Relaxed structures: Ge3Si5

In Ge3Si5, every Ge atom was replaced by C or Sn. Each began in the structure of Ge3Si5, and the atoms and the lattice relaxed within its symmetry.

Ge3Si5 (R3m), relaxed in PBEsol:
{"group": "R3m", "cell": {"a": 3.9, "c": 38.179}, "sites": [["Ge", "3a", 0, 0, 0.0627], ["Ge", "3a", 0, 0, 0.5615], ["Ge", "3a", 0, 0, 0.6258], ["Si", "3a", 0, 0, 0.1257], ["Si", "3a", 0, 0, 0.3135], ["Si", "3a", 0, 0, 0.3749], ["Si", "3a", 0, 0, 0.8122], ["Si", "3a", 0, 0, 0.8737]]}

C3Si5 (R3m), relaxed in PBEsol:
{"group": "R3m", "cell": {"a": 3.125, "c": 34.645}, "sites": [["C", "3a", 0, 0, 0.0583], ["C", "3a", 0, 0, 0.5728], ["C", "3a", 0, 0, 0.6193], ["Si", "3a", 0, 0, 0.1128], ["Si", "3a", 0, 0, 0.3053], ["Si", "3a", 0, 0, 0.3737], ["Si", "3a", 0, 0, 0.8202], ["Si", "3a", 0, 0, 0.8875]]}

Sn3Si5 (R3m), relaxed in PBEsol:
{"group": "R3m", "cell": {"a": 4.14, "c": 40.576}, "sites": [["Si", "3a", 0, 0, 0.128], ["Si", "3a", 0, 0, 0.317], ["Si", "3a", 0, 0, 0.3746], ["Si", "3a", 0, 0, 0.8113], ["Si", "3a", 0, 0, 0.8691], ["Sn", "3a", 0, 0, 0.0639], ["Sn", "3a", 0, 0, 0.5584], ["Sn", "3a", 0, 0, 0.6278]]}

Sn3Si5 (R3m), held on the lattice of Ge3Si5, relaxed in PBEsol:
{"group": "R3m", "cell": {"a": 3.9, "c": 38.167}, "sites": [["Si", "3a", 0, 0, 0.1317], ["Si", "3a", 0, 0, 0.1901], ["Si", "3a", 0, 0, 0.625], ["Si", "3a", 0, 0, 0.6829], ["Si", "3a", 0, 0, 0.8705], ["Sn", "3a", 0, 0, 0.373], ["Sn", "3a", 0, 0, 0.4418], ["Sn", "3a", 0, 0, 0.9348]]}
